Relaxed structures: ZrNbSn

In ZrNbSn, a fraction x of the Sn atoms was replaced by Ge. Every composition used one cell of 12 atoms with 4 of these sites, and the atoms and the lattice relaxed.

ZrNbSn (I4/mmm), relaxed in r2SCAN:
{"group": "I4/mmm", "cell": {"a": 4.061, "c": 15.482}, "sites": [["Nb", "4c", 0, 0.5, 0], ["Sn", "4e", 0, 0, 0.3626], ["Zr", "4e", 0, 0, 0.1709]]}

ZrNbSn (I4/mmm), relaxed in PBEsol:
{"group": "I4/mmm", "cell": {"a": 4.02, "c": 15.347}, "sites": [["Nb", "4c", 0, 0.5, 0], ["Sn", "4e", 0, 0, 0.3625], ["Zr", "4e", 0, 0, 0.1713]]}

ZrNbSn (I4/mmm), relaxed in r2SCAN+SOC:
{"group": "I4/mmm", "cell": {"a": 4.061, "c": 15.478}, "sites": [["Nb", "4c", 0, 0.5, 0], ["Sn", "4e", 0, 0, 0.3626], ["Zr", "4e", 0, 0, 0.1709]]}

ZrNbSn (I4/mmm), relaxed in HSE06:
{"group": "I4/mmm", "cell": {"a": 4.042, "c": 15.446}, "sites": [["Nb", "4c", 0, 0.5, 0], ["Sn", "4e", 0, 0, 0.3634], ["Zr", "4e", 0, 0, 0.1718]]}

Zr4Nb4Sn3Ge (Amm2), relaxed in PBEsol:
{"group": "Amm2", "cell": {"a": 5.615, "b": 5.614, "c": 15.259}, "sites": [["Ge", "2a", 0, 0, 0.6344], ["Nb", "8f", 0.2474, 0.2473, 0.5023], ["Sn", "2a", 0, 0, 0.3624], ["Sn", "2b", 0.5, 0, 0.1382], ["Sn", "2b", 0.5, 0, 0.8645], ["Zr", "2a", 0, 0, 0.1711], ["Zr", "2a", 0, 0, 0.82], ["Zr", "2b", 0.5, 0, 0.3279], ["Zr", "2b", 0.5, 0, 0.6722]]}

Zr2Nb2SnGe (Cmcm), relaxed in PBEsol:
{"group": "Cmcm", "cell": {"a": 5.549, "b": 15.111, "c": 5.562}, "sites": [["Ge", "4c", 0, 0.3834, 0.25], ["Nb", "8d", 0.25, 0.25, 0], ["Sn", "4c", 0, 0.1114, 0.25], ["Zr", "4c", 0, 0.0792, 0.75], ["Zr", "4c", 0, 0.4284, 0.75]]}

Zr2Nb2SnGe (Cmcm), relaxed in r2SCAN+SOC:
{"group": "Cmcm", "cell": {"a": 5.606, "b": 15.228, "c": 5.618}, "sites": [["Ge", "4c", 0, 0.1166, 0.25], ["Nb", "8d", 0.25, 0.25, 0], ["Sn", "4c", 0, 0.3885, 0.25], ["Zr", "4c", 0, 0.0722, 0.75], ["Zr", "4c", 0, 0.4205, 0.75]]}

Zr2Nb2SnGe (Cmcm), relaxed in HSE06:
{"group": "Cmcm", "cell": {"a": 5.582, "b": 15.199, "c": 5.595}, "sites": [["Ge", "4c", 0, 0.3826, 0.25], ["Nb", "8d", 0.25, 0.25, 0], ["Sn", "4c", 0, 0.1122, 0.25], ["Zr", "4c", 0, 0.0787, 0.75], ["Zr", "4c", 0, 0.4285, 0.75]]}

Zr4Nb4SnGe3 (Amm2), relaxed in PBEsol:
{"group": "Amm2", "cell": {"a": 5.485, "b": 5.484, "c": 14.986}, "sites": [["Ge", "2a", 0, 0, 0.6343], ["Ge", "2b", 0.5, 0, 0.1361], ["Ge", "2b", 0.5, 0, 0.866], ["Nb", "8f", 0.2525, 0.2477, 0.0023], ["Sn", "2a", 0, 0, 0.3633], ["Zr", "2a", 0, 0, 0.1714], ["Zr", "2a", 0, 0, 0.8212], ["Zr", "2b", 0.5, 0, 0.3219], ["Zr", "2b", 0.5, 0, 0.6769]]}

ZrNbGe (I4/mmm), relaxed in r2SCAN:
{"group": "I4/mmm", "cell": {"a": 3.869, "c": 14.937}, "sites": [["Ge", "4e", 0, 0, 0.3651], ["Nb", "4c", 0, 0.5, 0], ["Zr", "4e", 0, 0, 0.1765]]}

ZrNbGe (I4/mmm), relaxed in PBEsol:
{"group": "I4/mmm", "cell": {"a": 3.834, "c": 14.814}, "sites": [["Ge", "4e", 0, 0, 0.3649], ["Nb", "4c", 0, 0.5, 0], ["Zr", "4e", 0, 0, 0.1767]]}

ZrNbGe (I4/mmm), relaxed in r2SCAN+SOC:
{"group": "I4/mmm", "cell": {"a": 3.869, "c": 14.935}, "sites": [["Ge", "4e", 0, 0, 0.3651], ["Nb", "4c", 0, 0.5, 0], ["Zr", "4e", 0, 0, 0.1765]]}

ZrNbGe (started in I4/mmm), relaxed in HSE06:
{"group": "Fmmm", "cell": {"a": 5.452, "b": 5.453, "c": 14.901}, "sites": [["Ge", "8i", 0, 0, 0.3658], ["Nb", "8e", 0.25, 0.25, 0], ["Zr", "8i", 0, 0, 0.177]]}
